Relaxed structures: Cu3Sn

Shear strain was applied to Cu3Sn between [1-100] and [11-20]. The strain is the decrease of the right angle between them, in hundredths of a radian. Only the atoms relaxed in the strained cells.

Cu3Sn (P63/mmc), relaxed in AM05 (VASP):
{"group": "P6_3/mmc", "cell": {"a": 5.501, "c": 4.23}, "sites": [["Cu", "6h", 0.1555, 0.3111, 0.75], ["Sn", "2c", "1/3", "2/3", 0.25]]}

Cu3Sn (P63/mmc), +0.75% shear strain between [1-100] and [11-20], relaxed in r2SCAN (our DFT code):
{"group": "P2_1/m", "cell": {"a": 5.518, "b": 4.24, "c": 5.536, "beta": 119.68}, "sites": [["Cu", "2e", 0.154, 0.25, 0.3089], ["Cu", "2e", 0.1556, 0.25, 0.8451], ["Cu", "2e", 0.3097, 0.75, 0.1541], ["Sn", "2e", 0.3333, 0.75, 0.6657]]}

Cu3Sn (P63/mmc), +0.75% shear strain between [1-100] and [11-20], relaxed in PBEsol (our DFT code):
{"group": "P2_1/m", "cell": {"a": 5.489, "b": 4.219, "c": 5.507, "beta": 119.68}, "sites": [["Cu", "2e", 0.1543, 0.25, 0.3095], ["Cu", "2e", 0.156, 0.25, 0.8448], ["Cu", "2e", 0.3104, 0.75, 0.1543], ["Sn", "2e", 0.3333, 0.75, 0.6656]]}

Cu3Sn (P63/mmc), +0.75% shear strain between [1-100] and [11-20], relaxed in AM05 (VASP):
{"group": "P2_1/m", "cell": {"a": 5.483, "b": 4.229, "c": 5.501, "beta": 119.68}, "sites": [["Cu", "2e", 0.1547, 0.25, 0.3103], ["Cu", "2e", 0.1564, 0.25, 0.8445], ["Cu", "2e", 0.3111, 0.75, 0.1547], ["Sn", "2e", 0.3333, 0.75, 0.6656]]}

Cu3Sn (P63/mmc), +0.75% shear strain between [1-100] and [11-20], relaxed in r2SCAN+rVV10 (our DFT code):
{"group": "P2_1/m", "cell": {"a": 5.49, "b": 4.224, "c": 5.508, "beta": 119.68}, "sites": [["Cu", "2e", 0.1544, 0.25, 0.3096], ["Cu", "2e", 0.156, 0.25, 0.8448], ["Cu", "2e", 0.3104, 0.75, 0.1544], ["Sn", "2e", 0.3333, 0.75, 0.6657]]}

Cu3Sn (P63/mmc), +1.5% shear strain between [1-100] and [11-20], relaxed in r2SCAN (our DFT code):
{"group": "P2_1/m", "cell": {"a": 5.5, "b": 4.24, "c": 5.536, "beta": 119.35}, "sites": [["Cu", "2e", 0.1532, 0.25, 0.308], ["Cu", "2e", 0.1564, 0.25, 0.8451], ["Cu", "2e", 0.3098, 0.75, 0.1533], ["Sn", "2e", 0.3334, 0.75, 0.6647]]}

Cu3Sn (P63/mmc), +1.5% shear strain between [1-100] and [11-20], relaxed in PBEsol (our DFT code):
{"group": "P2_1/m", "cell": {"a": 5.471, "b": 4.219, "c": 5.507, "beta": 119.35}, "sites": [["Cu", "2e", 0.1534, 0.25, 0.3086], ["Cu", "2e", 0.1569, 0.25, 0.8448], ["Cu", "2e", 0.3104, 0.75, 0.1535], ["Sn", "2e", 0.3333, 0.75, 0.6646]]}

Cu3Sn (P63/mmc), +1.5% shear strain between [1-100] and [11-20], relaxed in AM05 (VASP):
{"group": "P2_1/m", "cell": {"a": 5.466, "b": 4.229, "c": 5.501, "beta": 119.35}, "sites": [["Cu", "2e", 0.1539, 0.25, 0.3095], ["Cu", "2e", 0.1572, 0.25, 0.8445], ["Cu", "2e", 0.3112, 0.75, 0.1538], ["Sn", "2e", 0.3333, 0.75, 0.6645]]}

Cu3Sn (P63/mmc), +1.5% shear strain between [1-100] and [11-20], relaxed in r2SCAN+rVV10 (our DFT code):
{"group": "P2_1/m", "cell": {"a": 5.472, "b": 4.224, "c": 5.508, "beta": 119.35}, "sites": [["Cu", "2e", 0.1536, 0.25, 0.3088], ["Cu", "2e", 0.1568, 0.25, 0.8449], ["Cu", "2e", 0.3105, 0.75, 0.1536], ["Sn", "2e", 0.3333, 0.75, 0.6647]]}

Cu3Sn (P63/mmc), +2.25% shear strain between [1-100] and [11-20], relaxed in r2SCAN (our DFT code):
{"group": "P2_1/m", "cell": {"a": 5.482, "b": 4.24, "c": 5.537, "beta": 119.03}, "sites": [["Cu", "2e", 0.1523, 0.25, 0.3071], ["Cu", "2e", 0.1572, 0.25, 0.8451], ["Cu", "2e", 0.3098, 0.75, 0.1526], ["Sn", "2e", 0.3334, 0.75, 0.6638]]}

Cu3Sn (P63/mmc), +2.25% shear strain between [1-100] and [11-20], relaxed in PBEsol (our DFT code):
{"group": "P2_1/m", "cell": {"a": 5.453, "b": 4.219, "c": 5.507, "beta": 119.03}, "sites": [["Cu", "2e", 0.1525, 0.25, 0.3077], ["Cu", "2e", 0.1577, 0.25, 0.8448], ["Cu", "2e", 0.3105, 0.75, 0.1527], ["Sn", "2e", 0.3334, 0.75, 0.6635]]}

Cu3Sn (P63/mmc), +2.25% shear strain between [1-100] and [11-20], relaxed in AM05 (VASP):
{"group": "P2_1/m", "cell": {"a": 5.448, "b": 4.229, "c": 5.502, "beta": 119.03}, "sites": [["Cu", "2e", 0.153, 0.25, 0.3087], ["Cu", "2e", 0.158, 0.25, 0.8446], ["Cu", "2e", 0.3113, 0.75, 0.153], ["Sn", "2e", 0.3334, 0.75, 0.6634]]}

Cu3Sn (P63/mmc), +2.25% shear strain between [1-100] and [11-20], relaxed in r2SCAN+rVV10 (our DFT code):
{"group": "P2_1/m", "cell": {"a": 5.454, "b": 4.224, "c": 5.508, "beta": 119.03}, "sites": [["Cu", "2e", 0.1527, 0.25, 0.3079], ["Cu", "2e", 0.1575, 0.25, 0.8449], ["Cu", "2e", 0.3105, 0.75, 0.1528], ["Sn", "2e", 0.3334, 0.75, 0.6637]]}

Cu3Sn (P63/mmc), +2.25% shear strain between [1-100] and [11-20], relaxed in OFR2 (VASP):
{"group": "P2_1/m", "cell": {"a": 5.466, "b": 4.219, "c": 5.52, "beta": 119.03}, "sites": [["Cu", "2e", 0.1521, 0.25, 0.3064], ["Cu", "2e", 0.1572, 0.25, 0.8449], ["Cu", "2e", 0.3099, 0.75, 0.1526], ["Sn", "2e", 0.3334, 0.75, 0.6637]]}

Cu3Sn (P63/mmc), +2.25% shear strain between [1-100] and [11-20], relaxed in HSE06 (our DFT code):
{"group": "P2_1/m", "cell": {"a": 5.472, "b": 4.369, "c": 5.526, "beta": 119.03}, "sites": [["Cu", "2e", 0.1559, 0.25, 0.3139], ["Cu", "2e", 0.1591, 0.25, 0.8429], ["Cu", "2e", 0.3151, 0.75, 0.1555], ["Sn", "2e", 0.3333, 0.75, 0.6647]]}
